Relaxed structures: Ga7AsSb6

The amount of Se in Ga7AsSb6 was varied, by putting it in place of one Sb atom (site 2 of 6) in cells of 42 and 14 atoms. In each cell the atoms and the lattice relaxed.

Se substituting for Sb (site 2 of 6) in Ga7AsSb6 (R3m), 5.56% Se, relaxed in r2SCAN:
42
Lattice="6.4466 -3.7219 -0.0018 -0.0018 7.4408 0.0009 -2.154 1.2436 24.4792" pbc="T T T"
Sb 0.005 -0.003 2.595
Sb 4.296 0.007 2.594
Sb 2.14 3.716 2.595
Ga 4.297 -2.481 3.489
Ga 2.147 1.24 3.509
Ga -0.002 4.961 3.51
Sb 4.295 -2.48 6.145
Sb 2.146 1.24 6.157
Sb -0.003 4.962 6.158
Ga 2.149 -1.241 7.063
Ga -0.003 2.48 7.059
Ga 4.295 2.482 7.058
Sb 2.147 -1.239 9.716
Sb -0.004 2.481 9.709
Sb 4.294 2.481 9.708
Ga -0.004 0.002 10.616
Ga 4.298 0.002 10.615
Ga 2.145 3.718 10.616
Sb -0.01 0.005 13.267
Sb 4.302 0.005 13.267
Sb 2.145 3.712 13.268
Ga 4.284 -2.473 14.169
Ga 2.146 1.227 14.171
Ga 0.009 4.969 14.172
As 4.299 -2.482 16.638
As 2.146 1.244 16.639
As -0.006 4.96 16.64
Ga 4.295 2.48 17.249
Ga 2.147 -1.24 17.274
Ga -0.002 2.481 17.25
Sb -0.006 2.484 19.919
Sb 4.291 2.482 19.918
Se 2.143 -1.237 19.972
Ga 0.027 -0.016 20.862
Ga 4.259 -0.017 20.861
Ga 2.143 3.761 20.862
Sb 0.015 -0.009 23.512
Sb 4.27 -0.01 23.51
Sb 2.142 3.748 23.511
Ga -2.142 1.237 24.424
Ga 2.143 1.257 24.422
Ga -0.019 4.956 24.423

Se substituting for Sb (site 2 of 6) in Ga7AsSb6 (R3m), 5.56% Se, relaxed in PBE:
42
Lattice="6.5297 -3.7699 -0.0025 -0.0022 7.536 0.0012 -2.1836 1.2607 24.8258" pbc="T T T"
Sb 0.005 -0.003 2.633
Sb 4.351 0.008 2.632
Sb 2.166 3.764 2.634
Ga 4.352 -2.512 3.538
Ga 2.175 1.255 3.561
Ga -0.002 5.025 3.562
Sb 4.35 -2.512 6.229
Sb 2.173 1.256 6.243
Sb -0.003 5.026 6.245
Ga 2.177 -1.257 7.161
Ga -0.004 2.512 7.156
Ga 4.35 2.514 7.155
Sb 2.174 -1.255 9.849
Sb -0.005 2.513 9.842
Sb 4.349 2.513 9.84
Ga -0.005 0.003 10.761
Ga 4.353 0.002 10.76
Ga 2.172 3.765 10.761
Sb -0.011 0.006 13.447
Sb 4.357 0.006 13.447
Sb 2.171 3.76 13.448
Ga 4.338 -2.504 14.361
Ga 2.173 1.242 14.364
Ga 0.008 5.033 14.365
As 4.355 -2.514 16.865
As 2.172 1.263 16.866
As -0.01 5.023 16.868
Ga 2.174 -1.255 17.525
Ga -0.004 2.514 17.5
Ga 4.349 2.513 17.499
Sb -0.008 2.516 20.203
Sb 4.344 2.515 20.201
Se 2.169 -1.252 20.261
Ga 0.026 -0.015 21.169
Ga 4.313 -0.017 21.168
Ga 2.169 3.809 21.169
Sb 0.014 -0.008 23.854
Sb 4.322 -0.01 23.852
Sb 2.167 3.798 23.853
Ga -2.171 1.253 24.775
Ga 2.169 1.275 24.773
Ga -0.022 5.02 24.774

Se substituting for Sb (site 2 of 6) in Ga7AsSb6 (R3m), 16.7% Se, relaxed in r2SCAN:
14
Lattice="4.316 0 0 2.158 -3.7377 0 -2.1581 -1.2459 -24.0052" pbc="T T T"
Sb 2.158 -1.246 -21.534
Ga 2.158 -3.738 -20.636
Sb 2.158 -3.738 -17.979
Ga 0 -2.492 -17.085
Sb 0 -2.492 -14.428
Ga 2.158 -1.246 -13.535
Sb 2.158 -1.246 -10.88
Ga 2.158 -3.738 -9.99
As 2.158 -3.738 -7.519
Ga 4.316 -2.492 -6.95
Se 4.316 -2.492 -4.426
Ga 2.158 -1.246 -3.78
Sb 2.158 -1.246 -1.097
Ga 2.158 -3.738 -0.192

Se substituting for Sb (site 2 of 6) in Ga7AsSb6 (R3m), 16.7% Se, relaxed in PBE:
14
Lattice="4.368 0 0 2.184 -3.7828 0 -2.1841 -1.2609 -24.4951" pbc="T T T"
Sb 2.184 -1.261 -21.943
Ga 2.184 -3.783 -21.029
Sb 2.184 -3.783 -18.337
Ga 0 -2.522 -17.428
Sb 0 -2.522 -14.736
Ga 2.184 -1.261 -13.829
Sb 2.184 -1.261 -11.138
Ga 2.184 -3.783 -10.232
As 2.184 -3.783 -7.724
Ga 4.368 -2.522 -7.132
Se 4.368 -2.522 -4.552
Ga 2.184 -1.261 -3.798
Sb 2.184 -1.261 -1.071
Ga 2.184 -3.783 -0.146
